Relaxed structures: InB3P4

In InB3P4, every B atom was replaced by Al or Ga. Each began in the structure of InB3P4, and the atoms and the lattice relaxed within its symmetry.

InB3P4 (P3m1), unstable to distortion according to a learned potential, relaxed in rev-vdW-DF2 (VASP):
{"group": "P3m1", "cell": {"a": 3.147, "c": 13.909}, "sites": [["B", "1b", "1/3", "2/3", 0.0002], ["B", "1c", "2/3", "1/3", 0.1925], ["B", "1c", "2/3", "1/3", 0.8081], ["In", "1b", "1/3", "2/3", 0.5657], ["P", "1b", "1/3", "2/3", 0.1422], ["P", "1b", "1/3", "2/3", 0.759], ["P", "1c", "2/3", "1/3", 0.3315], ["P", "1c", "2/3", "1/3", 0.9506]]}

InAl3P4 (P3m1), relaxed in r2SCAN+rVV10 (VASP):
{"group": "P3m1", "cell": {"a": 3.924, "c": 12.942}, "sites": [["Al", "1b", "1/3", "2/3", 0.0003], ["Al", "1c", "2/3", "1/3", 0.2424], ["Al", "1c", "2/3", "1/3", 0.7573], ["In", "1b", "1/3", "2/3", 0.5022], ["P", "1b", "1/3", "2/3", 0.1837], ["P", "1b", "1/3", "2/3", 0.6989], ["P", "1c", "2/3", "1/3", 0.4244], ["P", "1c", "2/3", "1/3", 0.9409]]}

InAl3P4 (P3m1), relaxed in rev-vdW-DF2 (VASP):
{"group": "P3m1", "cell": {"a": 3.944, "c": 13.013}, "sites": [["Al", "1b", "1/3", "2/3", 0.0002], ["Al", "1c", "2/3", "1/3", 0.2422], ["Al", "1c", "2/3", "1/3", 0.7574], ["In", "1b", "1/3", "2/3", 0.5023], ["P", "1b", "1/3", "2/3", 0.1836], ["P", "1b", "1/3", "2/3", 0.6992], ["P", "1c", "2/3", "1/3", 0.4242], ["P", "1c", "2/3", "1/3", 0.9409]]}

InGa3P4 (P3m1), relaxed in r2SCAN+rVV10 (VASP):
{"group": "P3m1", "cell": {"a": 3.906, "c": 12.943}, "sites": [["Ga", "1b", "1/3", "2/3", 0.0006], ["Ga", "1c", "2/3", "1/3", 0.2426], ["Ga", "1c", "2/3", "1/3", 0.758], ["In", "1b", "1/3", "2/3", 0.5022], ["P", "1b", "1/3", "2/3", 0.1833], ["P", "1b", "1/3", "2/3", 0.6985], ["P", "1c", "2/3", "1/3", 0.424], ["P", "1c", "2/3", "1/3", 0.9408]]}

InGa3P4 (P3m1), relaxed in rev-vdW-DF2 (VASP):
{"group": "P3m1", "cell": {"a": 3.935, "c": 13.041}, "sites": [["Ga", "1b", "1/3", "2/3", 0.0005], ["Ga", "1c", "2/3", "1/3", 0.2427], ["Ga", "1c", "2/3", "1/3", 0.7579], ["In", "1b", "1/3", "2/3", 0.5021], ["P", "1b", "1/3", "2/3", 0.1834], ["P", "1b", "1/3", "2/3", 0.6984], ["P", "1c", "2/3", "1/3", 0.4242], ["P", "1c", "2/3", "1/3", 0.9408]]}
